Relaxed structures: Li3SbNi2O6

The Ni and Sb atoms of Li3SbNi2O6 were arranged in different patterns on the sites that they share. All patterns used one cell of 24 atoms with 6 of these sites, and the atoms and the lattice relaxed.

Li3SbNi2O6 (C2/m), C2/m order with 67% unlike pairs, spin-polarized, relaxed in PBE (VASP):
{"group": "C2/m", "cell": {"a": 5.228, "b": 9.056, "c": 5.178, "beta": 109.6}, "sites": [["Li", "2d", 0, 0.5, 0.5], ["Li", "4h", 0, 0.1781, 0.5], ["Ni", "4g", 0, 0.3337, 0], ["O", "4i", 0.2453, 0, 0.7714], ["O", "8j", 0.2375, 0.1605, 0.2338], ["Sb", "2a", 0, 0, 0]]}

Li3SbNi2O6 (C2/m), C2/m order with 56% unlike pairs, spin-polarized, relaxed in PBE (VASP):
{"group": "C2/m", "cell": {"a": 9.921, "b": 9.098, "c": 5.236, "beta": 100.34}, "sites": [["Li", "4i", 0.2328, 0.5, 0.7214], ["Li", "8j", 0.2417, 0.3416, 0.2715], ["Ni", "2b", 0, 0.5, 0], ["Ni", "2c", 0, 0, 0.5], ["Ni", "4h", 0, 0.3412, 0.5], ["O", "4i", 0.1116, 0, 0.8797], ["O", "4i", 0.1175, 0.5, 0.3695], ["O", "8j", 0.1149, 0.1641, 0.3563], ["O", "8j", 0.1189, 0.3256, 0.8777], ["Sb", "4g", 0, 0.175, 0]]}
